Relaxed structures: Cu2HgSiTe4

Biaxial strain was applied to Cu2HgSiTe4 in the (110) plane. Positive strain is tensile. The atoms and the rest of the lattice relaxed, so that the only stress is the imposed one.

Cu2HgSiTe4 (I-42m), relaxed in HISS+SOC (our DFT code):
{"group": "I-42m", "cell": {"a": 6.108, "c": 11.927}, "sites": [["Cu", "4d", 0, 0.5, 0.25], ["Hg", "2a", 0, 0, 0], ["Si", "2b", 0, 0, 0.5], ["Te", "8i", 0.2292, 0.2292, 0.6316]]}

Cu2HgSiTe4 (I-42m), +1% biaxial strain in the (110) plane, relaxed in r2SCAN (our DFT code):
{"group": "Fmm2", "cell": {"a": 8.636, "b": 8.787, "c": 11.96}, "sites": [["Cu", "8b", 0.25, 0.25, 0.2489], ["Hg", "4a", 0, 0, 0.9991], ["Si", "4a", 0, 0, 0.4997], ["Te", "8c", 0, 0.2286, 0.366], ["Te", "8d", 0.2291, 0, 0.6357]]}

Cu2HgSiTe4 (I-42m), +1% biaxial strain in the (110) plane, relaxed in PBEsol (our DFT code):
{"group": "Fmm2", "cell": {"a": 8.548, "b": 8.706, "c": 11.876}, "sites": [["Cu", "8b", 0.25, 0.25, 0.2487], ["Hg", "4a", 0, 0, 0.9991], ["Si", "4a", 0, 0, 0.4996], ["Te", "8c", 0, 0.2305, 0.3648], ["Te", "8d", 0.2307, 0, 0.6371]]}

Cu2HgSiTe4 (I-42m), +1% biaxial strain in the (110) plane, relaxed in HSE06 (our DFT code):
{"group": "Fmm2", "cell": {"a": 8.646, "b": 8.792, "c": 12.034}, "sites": [["Cu", "8b", 0.25, 0.25, 0.2489], ["Hg", "4a", 0, 0, 0.9994], ["Si", "4a", 0, 0, 0.4997], ["Te", "8c", 0, 0.2278, 0.3684], ["Te", "8d", 0.2283, 0, 0.6332]]}

Cu2HgSiTe4 (I-42m), +1% biaxial strain in the (110) plane, relaxed in HISS+SOC (our DFT code):
{"group": "Fmm2", "cell": {"a": 8.581, "b": 8.723, "c": 12.05}, "sites": [["Cu", "8b", 0.25, 0.25, 0.2489], ["Hg", "4a", 0, 0, 0.9994], ["Si", "4a", 0, 0, 0.4998], ["Te", "8c", 0, 0.2288, 0.3697], ["Te", "8d", 0.2294, 0, 0.6318]]}

Cu2HgSiTe4 (I-42m), +2% biaxial strain in the (110) plane, relaxed in r2SCAN (our DFT code):
{"group": "Fmm2", "cell": {"a": 8.577, "b": 8.874, "c": 12.078}, "sites": [["Cu", "8b", 0.25, 0.25, 0.252], ["Hg", "4a", 0, 0, 0.0018], ["Si", "4a", 0, 0, 0.5005], ["Te", "8c", 0, 0.2281, 0.633], ["Te", "8d", 0.2293, 0, 0.3639]]}

Cu2HgSiTe4 (I-42m), +2% biaxial strain in the (110) plane, relaxed in PBEsol (our DFT code):
{"group": "Fmm2", "cell": {"a": 8.484, "b": 8.792, "c": 11.993}, "sites": [["Cu", "8b", 0.25, 0.25, 0.2477], ["Hg", "4a", 0, 0, 0.9982], ["Si", "4a", 0, 0, 0.4993], ["Te", "8c", 0, 0.2302, 0.3658], ["Te", "8d", 0.2309, 0, 0.6377]]}

Cu2HgSiTe4 (I-42m), +2% biaxial strain in the (110) plane, relaxed in HSE06 (our DFT code):
{"group": "Fmm2", "cell": {"a": 8.59, "b": 8.879, "c": 12.153}, "sites": [["Cu", "8b", 0.25, 0.25, 0.248], ["Hg", "4a", 0, 0, 0.9989], ["Si", "4a", 0, 0, 0.4993], ["Te", "8c", 0, 0.2274, 0.3695], ["Te", "8d", 0.2284, 0, 0.6334]]}

Cu2HgSiTe4 (I-42m), +2% biaxial strain in the (110) plane, relaxed in HISS+SOC (our DFT code):
{"group": "Fmm2", "cell": {"a": 8.527, "b": 8.809, "c": 12.169}, "sites": [["Cu", "8b", 0.25, 0.25, 0.252], ["Hg", "4a", 0, 0, 0.0011], ["Si", "4a", 0, 0, 0.5006], ["Te", "8c", 0, 0.2284, 0.6291], ["Te", "8d", 0.2295, 0, 0.368]]}

Cu2HgSiTe4 (I-42m), +3% biaxial strain in the (110) plane, relaxed in r2SCAN (our DFT code):
{"group": "Fmm2", "cell": {"a": 8.518, "b": 8.961, "c": 12.197}, "sites": [["Cu", "8b", 0.25, 0.25, 0.2529], ["Hg", "4a", 0, 0, 0.0025], ["Si", "4a", 0, 0, 0.5008], ["Te", "8c", 0, 0.2277, 0.632], ["Te", "8d", 0.2295, 0, 0.3635]]}

Cu2HgSiTe4 (I-42m), +3% biaxial strain in the (110) plane, relaxed in PBEsol (our DFT code):
{"group": "Fmm2", "cell": {"a": 8.424, "b": 8.878, "c": 12.111}, "sites": [["Cu", "8b", 0.25, 0.25, 0.2468], ["Hg", "4a", 0, 0, 0.9974], ["Si", "4a", 0, 0, 0.4991], ["Te", "8c", 0, 0.2299, 0.3668], ["Te", "8d", 0.231, 0, 0.6382]]}

Cu2HgSiTe4 (I-42m), +3% biaxial strain in the (110) plane, relaxed in HSE06 (our DFT code):
{"group": "Fmm2", "cell": {"a": 8.536, "b": 8.966, "c": 12.272}, "sites": [["Cu", "8b", 0.25, 0.25, 0.2471], ["Hg", "4a", 0, 0, 0.9984], ["Si", "4a", 0, 0, 0.499], ["Te", "8c", 0, 0.2268, 0.3706], ["Te", "8d", 0.2285, 0, 0.6336]]}

Cu2HgSiTe4 (I-42m), +3% biaxial strain in the (110) plane, relaxed in HISS+SOC (our DFT code):
{"group": "Fmm2", "cell": {"a": 8.478, "b": 8.895, "c": 12.288}, "sites": [["Cu", "8b", 0.25, 0.25, 0.2471], ["Hg", "4a", 0, 0, 0.9983], ["Si", "4a", 0, 0, 0.4993], ["Te", "8c", 0, 0.2277, 0.372], ["Te", "8d", 0.2296, 0, 0.6321]]}

Cu2HgSiTe4 (I-42m), +3% biaxial strain in the (110) plane, relaxed in LDA (CP2K):
{"group": "Fmm2", "cell": {"a": 8.388, "b": 8.838, "c": 12.1}, "sites": [["Cu", "8b", 0.25, 0.25, 0.2532], ["Hg", "4a", 0, 0, 0.0028], ["Si", "4a", 0, 0, 0.5007], ["Te", "8c", 0, 0.2301, 0.6328], ["Te", "8d", 0.2314, 0, 0.3622]]}

Cu2HgSiTe4 (I-42m), +3% biaxial strain in the (110) plane, other dimensions held, relaxed in r2SCAN (our DFT code):
{"group": "Fmm2", "cell": {"a": 8.7, "b": 8.961, "c": 12.197}, "sites": [["Cu", "8b", 0.25, 0.25, 0.2515], ["Hg", "4a", 0, 0, 0.001], ["Si", "4a", 0, 0, 0.5007], ["Te", "8c", 0, 0.2276, 0.633], ["Te", "8d", 0.2285, 0, 0.3646]]}

Cu2HgSiTe4 (I-42m), +3% biaxial strain in the (110) plane, other dimensions held, relaxed in PBEsol (our DFT code):
{"group": "Fmm2", "cell": {"a": 8.619, "b": 8.878, "c": 12.111}, "sites": [["Cu", "8b", 0.25, 0.25, 0.2483], ["Hg", "4a", 0, 0, 0.9989], ["Si", "4a", 0, 0, 0.4992], ["Te", "8c", 0, 0.2299, 0.3656], ["Te", "8d", 0.2302, 0, 0.6371]]}

Cu2HgSiTe4 (I-42m), +3% biaxial strain in the (110) plane, other dimensions held, relaxed in HSE06 (our DFT code):
{"group": "Fmm2", "cell": {"a": 8.705, "b": 8.966, "c": 12.272}, "sites": [["Cu", "8b", 0.25, 0.25, 0.2484], ["Hg", "4a", 0, 0, 0.9996], ["Si", "4a", 0, 0, 0.4991], ["Te", "8c", 0, 0.2268, 0.3698], ["Te", "8d", 0.2275, 0, 0.6324]]}

Cu2HgSiTe4 (I-42m), +3% biaxial strain in the (110) plane, other dimensions held, relaxed in HISS+SOC (our DFT code):
{"group": "Fmm2", "cell": {"a": 8.636, "b": 8.895, "c": 12.288}, "sites": [["Cu", "8b", 0.25, 0.25, 0.2484], ["Hg", "4a", 0, 0, 0.9995], ["Si", "4a", 0, 0, 0.4992], ["Te", "8c", 0, 0.228, 0.3713], ["Te", "8d", 0.2287, 0, 0.631]]}
